Relaxed structures: Ca3Au8Si3

In Ca3Au8Si3, one Au atom in 16 (site 4 of 4) was replaced by Cu, Pd or Ag. All runs used one cell of 28 atoms, in which the atoms and the lattice relaxed.

Ca3Au8Si3 (P-1), relaxed in PBEsol:
{"group": "P-1", "cell": {"a": 4.487, "b": 8.243, "c": 8.452, "alpha": 107.86, "beta": 105.36, "gamma": 105.7}, "sites": [["Au", "2i", 0.1714, 0.6822, 0.66], ["Au", "2i", 0.2869, 0.1405, 0.4328], ["Au", "2i", 0.2964, 0.4224, 0.1716], ["Au", "2i", 0.3833, 0.7322, 0.035], ["Ca", "1a", 0, 0, 0], ["Ca", "2i", 0.0184, 0.3068, 0.7295], ["Si", "1h", 0.5, 0.5, 0.5], ["Si", "2i", 0.344, 0.0101, 0.6792]]}

Cu substituting for Au (site 4 of 4) in Ca3Au8Si3 (P-1), 1 in 16, relaxed in PBEsol:
28
Lattice="7.9016 -2.2389 -0.0837 3.2935 2.2352 7.4096 0.0085 -8.9251 -0.0086" pbc="T T T"
Ca 7.905 -11.15 -0.081
Ca 7.893 -6.715 -0.077
Au 2.241 -6.7 0.222
Au 2.168 -2.23 0.196
Au 5.113 -6.692 1.178
Au 5.145 -2.248 1.201
Ca 3.33 -8.94 1.973
Ca 3.317 -4.451 1.98
Si 1.156 -6.695 2.371
Si 1.146 -2.222 2.372
Au 6.467 -8.922 2.545
Au 6.488 -4.481 2.505
Au 8.25 -6.7 3.119
Au 8.236 -2.234 3.137
Si 5.588 -6.751 3.626
Si 5.587 -2.175 3.65
Au 3.054 -6.746 4.204
Au 3.041 -2.179 4.209
Si 10.079 -6.703 4.943
Au 4.685 -4.453 4.865
Cu 4.701 -0.003 4.876
Si 10.133 -2.238 4.967
Ca 7.876 -4.464 5.34
Ca 7.881 -0.002 5.356
Au 6.007 -6.73 6.047
Au 6.01 -2.188 6.069
Au 8.983 -6.697 7.081
Au 8.984 -2.23 7.07

Pd substituting for Au (site 4 of 4) in Ca3Au8Si3 (P-1), 1 in 16, relaxed in PBEsol:
28
Lattice="7.9245 -2.2408 -0.0253 3.3571 2.2351 7.402 0.0017 -8.9571 0.0043" pbc="T T T"
Ca 0.006 -8.945 0.004
Au 2.185 -2.239 0.235
Au 2.249 -6.717 0.252
Au 5.157 -6.705 1.265
Au 5.178 -2.256 1.262
Ca 3.341 -8.97 1.979
Ca 3.326 -4.468 1.978
Si 1.157 -6.717 2.383
Si 1.142 -2.238 2.392
Au 6.554 -8.961 2.506
Au 6.526 -4.479 2.534
Au 8.24 -6.714 3.194
Au 8.277 -2.246 3.224
Si 5.599 -6.815 3.715
Si 5.609 -2.145 3.711
Au 3.031 -6.734 4.182
Au 3.043 -2.233 4.182
Pd 4.739 0 4.806
Au 4.74 -4.486 4.885
Si 10.13 -6.722 4.984
Si 2.297 -0.008 5.046
Ca 7.951 -4.482 5.401
Ca 7.945 -0.005 5.394
Au 6.115 -6.739 6.121
Au 6.117 -2.226 6.117
Au 9.048 -6.725 7.125
Au 9.062 -2.244 7.114
Ca 3.358 -2.256 7.398

Ag substituting for Au (site 4 of 4) in Ca3Au8Si3 (P-1), 1 in 16, relaxed in PBEsol:
28
Lattice="7.9478 -2.2486 -0.0342 3.3592 2.2448 7.427 0.0063 -8.9721 -0.005" pbc="T T T"
Ca 7.945 -6.735 -0.026
Au 2.244 -6.733 0.24
Au 2.256 -2.243 0.257
Au 5.15 -6.744 1.227
Au 5.174 -2.238 1.256
Ca 3.343 -8.971 1.983
Ca 3.357 -4.49 2.001
Si 1.161 -6.732 2.379
Si 1.162 -2.232 2.387
Au 6.551 -8.959 2.526
Au 6.561 -4.507 2.511
Au 8.319 -6.732 3.19
Au 8.263 -2.243 3.178
Si 5.672 -6.701 3.662
Si 5.657 -2.283 3.689
Au 3.052 -6.762 4.208
Au 3.042 -2.212 4.216
Au 4.738 -4.485 4.888
Ag 4.759 -0.002 4.923
Si 10.17 -6.737 5.006
Si 10.112 -2.249 4.984
Ca 7.958 -4.488 5.395
Ca 7.976 -0.002 5.409
Au 6.129 -6.742 6.108
Au 6.122 -2.227 6.13
Au 9.08 -6.733 7.135
Au 9.072 -2.242 7.145
Ca 3.359 2.244 7.425
